Relaxed structures: ZrAl2

One point defect at a time was put into ZrAl2: Al-on-Zr antisite; C interstitial. The perfect cell has 36 atoms. Its lattice was held, and the atoms relaxed.

ZrAl2 (P63/mmc), relaxed in PBE (VASP):
{"group": "P6_3/mmc", "cell": {"a": 5.292, "c": 8.779}, "sites": [["Al", "2a", 0, 0, 0], ["Al", "6h", 0.1707, 0.3414, 0.75], ["Zr", "4f", "1/3", "2/3", 0.0647]]}

A neutral Al-on-Zr antisite in ZrAl2 (P63/mmc), 36-atom cell, relaxed in PBE (VASP):
{"group": "P31m", "cell": {"a": 9.166, "c": 8.779}, "sites": [["Al", "1a", 0, 0, 0.5538], ["Al", "3c", 0, 0.4942, 0.7522], ["Al", "3c", 0, 0.6592, 0.501], ["Al", "3c", 0, 0.6648, 0.9996], ["Al", "3c", 0, 0.8357, 0.2471], ["Al", "6d", 0.1646, 0.3358, 0.7513], ["Al", "6d", 0.1691, 0.663, 0.2505], ["Zr", "1a", 0, 0, 0.9205], ["Zr", "2b", "1/3", "2/3", 0.5667], ["Zr", "2b", "1/3", "2/3", 0.9379], ["Zr", "3c", 0, 0.3263, 0.4367], ["Zr", "3c", 0, 0.33, 0.0653]]}

A neutral C interstitial in ZrAl2 (P63/mmc), 36-atom cell, relaxed in PBE (VASP):
37
Lattice="0 0 8.7793 0 9.166 0 -7.938 -4.583 0" pbc="T T T"
Al -5.225 0.015 0.027
Zr -0.004 3.029 0.541
Zr -5.288 3.062 0.565
Zr -2.617 7.603 0.565
Al -1.386 0.7 2.137
Al -2.712 2.997 2.137
Al -5.275 -1.573 2.155
Al -6.625 0.766 2.155
Al -3.931 0.762 2.167
Al -7.925 2.978 2.192
Al -6.591 5.348 2.186
Al -1.29 5.332 2.186
Al -4.009 5.361 2.192
Zr -0.215 2.908 3.67
Zr -5.303 3.044 3.826
Zr -2.641 7.599 3.826
Al -5.018 0.135 4.403
Al -7.933 4.56 4.382
Al -2.642 4.563 4.382
C -6.666 -0.817 4.826
Zr -5.415 -2.858 4.943
Zr -7.808 1.287 4.943
Zr -2.622 1.518 4.992
Al -0.026 1.525 6.628
Al -6.573 3.783 6.569
Al -4 3.808 6.592
Al -1.318 3.762 6.628
Al -2.636 6.13 6.569
Al -1.328 8.345 6.592
Al -3.879 -0.779 6.658
Al -5.239 1.577 6.658
Al -6.613 -0.786 6.81
Zr -7.924 1.498 8.197
Zr -2.634 1.511 8.238
Zr -5.29 6.102 8.197
Al -7.919 4.535 8.769
Al -2.657 4.588 8.769
